Cubic KP6 from first principles

This crystal was modelled from KB6 (Pm-3m) by replacing B by P.

The geometry is from r2SCAN (our DFT code, 500 eV cutoff) under symmetry constraints. Values from the hybrid HSE06 (our DFT code), PBEsol (our DFT code) and the machine-learned potential PET-OMAD-S follow a separate relaxation.

Computing times, on virtual CPUs of a shared AMD EPYC server
Method | k-points | One run
r2SCAN (our DFT code) | 7×7×7 | 21 s on 1 CPU
r2SCAN (VASP) | 7×7×7 | not given
PBEsol (our DFT code) | 7×7×7 | 13 s on 1 CPU
r2SCAN+D3(BJ) (GPAW) | 7×7×7 | not given
HSE06 (our DFT code) | 6×6×6 | 29 s on 4 CPUs
PET-OMAD-S | n/a | under 1 s on 1 CPU
One run is the wall time to compute the 7-atom cell from scratch, at fixed geometry with those k-points, plus any analysis of its bands, orbitals and charges, which differs between methods.

A machine-learned potential finds that this structure, once disturbed, distorts and gains at least 447 meV per atom. The formation energy's elemental references include orthorhombic P. HSE06 tends to make a metal's bands too wide and its moments too large, so a GGA is often nearer to measurement. The density of states is a broadened average over interpolated bands, and can be 20% or more from the value at the Fermi level itself.

The crystal is cubic (Pm-3m). Its primitive cell in extended XYZ format, in Å:
7
Lattice="6.0842 0 0 0 6.0842 0 0 0 6.0842" pbc="T T T"
P 0.982 3.042 3.042
P 5.102 3.042 3.042
P 3.042 0.982 3.042
P 3.042 5.102 3.042
P 3.042 3.042 0.982
P 3.042 3.042 5.102
K 0 0 0

Method | Formation energy (eV/atom) | Volume per atom (Å³) | Density of states at E_F (states/eV per atom) | Highest phonon at Γ (cm⁻¹)
r2SCAN | 0.454 | 32.18 | 0.29 | n/a
HSE06 | 0.518 | 33.27 | 0.18 | 681
PBEsol | 0.446 | 28.65 | 0.37 | n/a
PET-OMAD-S | 0.452 | 28.18 | n/a | 493

It has no band gap in r2SCAN, and the states at the Fermi level are mainly P p. It has none in HSE06 either. With 9×9×9 k-points in place of 7×7×7, r2SCAN gives a density of states at E_F of 0.32 states/eV per atom.

At 0 K, r2SCAN finds it unstable against strain. In r2SCAN it is unstable against its elements.